Crystal record: La2Cu4ZnHg3 (C222)

La2Cu4ZnHg3 was derived from LaCu2Zn2 (I4/mmm) by replacing 75% of the Zn by Hg in an ordered pattern.

Method
The DFT code relaxed the cell in PBEsol, with the DFT code's soft PAW datasets, plane waves to 420 eV, Gaussian smearing of 0.1 eV. A copy was also relaxed with the machine-learned potential PET-OMat-S and r2SCAN.

Computing times, on virtual CPUs of a shared AMD EPYC server
Method | k-points | One run
PBEsol | 8×8×8 | 3.4 min on 1 CPU
r2SCAN | 8×8×8 | 2.8 min on 2 CPUs
PET-OMat-S | n/a | under 1 s on 1 CPU
One run is the wall time to compute the 10-atom cell from scratch, at fixed geometry with those k-points, plus any analysis of its bands, orbitals and charges, which differs between methods.

The density of states is a broadened average over interpolated bands, and can be 20% or more from the value at the Fermi level itself. The k-mesh alone changes the proportions of a cell here by 0.9%, so axial ratios and single lattice constants are uncertain by about that much.

Structure
{"space_group": "C222 (No. 21)", "abc_angstrom": [5.89, 11.271, 5.913], "angles": [90, 90, 90], "sites": [["Cu", "8l", 0.2637, 0.1452, 0.2639], ["Hg", "2d", 0, 0, 0.5], ["Hg", "2b", 0, 0.5, 0], ["Zn", "2c", 0, 0.5, 0.5], ["Hg", "2a", 0, 0, 0], ["La", "4k", 0.25, 0.75, 0.2481]]}

Properties
Formation energy (eV/atom): PBEsol gives −0.224, PET-OMat-S gives −0.201, r2SCAN gives −0.229
Volume per atom (Å³): PBEsol gives 19.63, PET-OMat-S gives 20.81, r2SCAN gives 20.29
Bulk modulus (GPa): PBEsol gives 86, PET-OMat-S gives 71, r2SCAN gives 81
Density of states within 0.4 eV of E_F (states/eV per atom): PBEsol gives 0.62, r2SCAN gives 0.60

It has no band gap in PBEsol.

Stability
At 0 K, PBEsol finds no imaginary vibration at the zone centre. Its PBEsol energy of mixing from LaCu2Zn2 and LaCu2Hg2 in the I4/mmm structure is +3 meV/atom.